La2AuZn (P4/mmm)

This crystal was modelled from La2PdZn (P4/mmm; itself made from CuZn by substitution) by replacing Pd by Au.

Structure relaxed by PBE in the program VASP. Also run on that structure: SCAN (VASP). Relaxed separately: the machine-learned potential PET-OMat-S and PBEsol (Quantum ESPRESSO).

Computing times, on virtual CPUs of a shared server
Method | k-points | One run
PBE (VASP) | 10×10×5 | not given
PBEsol (Quantum ESPRESSO) | 10×10×5 | 2.3 min on 4 CPUs
SCAN (VASP) | 10×10×5 | not given
PET-OMat-S | n/a | under 1 s on 1 CPU
One run is the wall time to compute the 4-atom cell from scratch, at fixed geometry with those k-points, plus any analysis of its bands, orbitals and charges, which differs between methods.

The density of states is a broadened average over interpolated bands, and can be 20% or more from the value at the Fermi level itself. The Fermi velocity is from interpolated bands, which at times puts it 10 to 20% too low.

Property | PBE | PET-OMat-S | SCAN | PBEsol
Formation energy (eV/atom) | −0.558 | −0.563 | n/a | −0.505
Volume per atom (Å³) | 26.89 | 26.81 | n/a | 25.39
Bulk modulus (GPa) | n/a | 51 | n/a | n/a
Density of states at E_F (states/eV per atom) | 0.94 | n/a | 0.72 | 0.91
Mean Fermi velocity (10⁵ m/s) | 3.3 | n/a | 4.1 | 3.5

It has no band gap in PBE, and the states at the Fermi level are mainly La d.

At 0 K, PET-OMat-S finds a vibration that is very soft or unstable.

Tetragonal, P4/mmm (No. 123), with a = 3.794 Å, c = 7.471 Å
Zn 1d (1/2, 1/2, 1/2)
Au 1c (1/2, 1/2, 0)
La 2g (0, 0, 0.250)